Relaxed structures: Pt2Sn3

Films of Pt2Sn3 with (0001) faces were cut to different thicknesses. Each has the bulk's composition, and bare surfaces. The in-plane lattice was held at the bulk's, and all atoms relaxed.

The (0001) surface of Pt2Sn3 (P63/mmc), 6.5 Å film, relaxed in PBEsol (VASP):
5
Lattice="4.3559 0 0 -2.1779 3.7723 0 0 0 17.6465" pbc="T T F"
Sn 0 2.515 6.612
Pt 2.178 1.257 7.467
Sn 0 0 8.823
Pt 2.178 1.257 10.18
Sn 0 2.515 11.034

The (0001) surface of Pt2Sn3 (P63/mmc), 13.0 Å film, relaxed in PBEsol (VASP):
10
Lattice="4.3559 0 0 -2.1779 3.7723 0 0 0 24.1459" pbc="T T F"
Sn 0 2.515 6.532
Pt 2.178 1.257 7.453
Sn 0 0 8.834
Pt 2.178 1.257 10.216
Sn 0 2.515 11.157
Sn 2.178 1.257 12.989
Pt 0 2.515 13.93
Sn 0 0 15.312
Pt 0 2.515 16.693
Sn 2.178 1.257 17.614

The (0001) surface of Pt2Sn3 (P63/mmc), 19.5 Å film, relaxed in PBEsol (VASP):
15
Lattice="4.3559 0 0 -2.1779 3.7723 0 0 0 30.6453" pbc="T T F"
Sn 0 2.515 6.532
Pt 2.178 1.257 7.455
Sn 0 0 8.834
Pt 2.178 1.257 10.211
Sn 0 2.515 11.139
Sn 2.178 1.257 12.986
Pt 0 2.515 13.937
Sn 0 0 15.323
Pt 0 2.515 16.709
Sn 2.178 1.257 17.659
Sn 0 2.515 19.507
Pt 2.178 1.257 20.434
Sn 0 0 21.812
Pt 2.178 1.257 23.191
Sn 0 2.515 24.113
